Relaxed structures: SrCoNiP2

Films of SrCoNiP2 with (100) faces were cut to different thicknesses. Each has the bulk's composition, and bare surfaces. The in-plane lattice was held at the bulk's, and all atoms relaxed.

The (100) surface of SrCoNiP2 (I-4m2), 3.8 Å film, spin-polarized, relaxed in PBEsol:
10
Lattice="11.1327 0 0 0 3.7978 0 0 0 14.8989" pbc="T T F"
P 8.888 1.899 5.887
P 2.373 1.899 6.224
Ni 8.249 0 6.496
Co 2.837 0 6.931
Sr 11.052 0 7.361
Sr 5.486 1.899 7.538
Co 8.403 1.899 7.967
Ni 2.682 1.899 8.403
P 7.939 0 8.675
P 3.322 0 9.012

The (100) surface of SrCoNiP2 (I-4m2), 5.7 Å film, spin-polarized, relaxed in PBEsol:
15
Lattice="11.1327 0 0 0 3.7978 0 0 0 16.7978" pbc="T T F"
Sr 5.458 1.899 6.177
P 2.23 1.899 6.299
P 9.127 1.899 6.596
Co 3.007 0 6.73
Ni 8.167 0 6.806
P 4.286 0 8.399
P 6.72 0 8.399
Sr 11.13 0 8.399
Ni 3.1 1.899 8.399
Co 7.849 1.899 8.399
Ni 8.167 0 9.992
Co 3.007 0 10.067
P 9.127 1.899 10.202
P 2.23 1.899 10.499
Sr 5.458 1.899 10.621

The (100) surface of SrCoNiP2 (I-4m2), 7.6 Å film, spin-polarized, relaxed in PBEsol:
20
Lattice="11.1327 0 0 0 3.7978 0 0 0 18.6967" pbc="T T F"
P 2.382 1.899 6.297
P 8.938 1.899 6.43
Sr 5.524 1.899 6.5
Co 3.081 0 6.871
Ni 8.08 0 6.857
Sr 0.017 0 7.685
Ni 2.94 1.899 8.522
Co 8.094 1.899 8.495
P 4.126 0 8.71
P 6.914 0 8.65
P 1.348 1.899 10.047
P 9.693 1.899 9.987
Co 2.528 0 10.202
Ni 8.506 0 10.175
Sr 5.584 1.899 11.012
Ni 2.513 1.899 11.84
Co 8.648 1.899 11.826
Sr 11.091 0 12.196
P 3.371 0 12.267
P 7.948 0 12.399
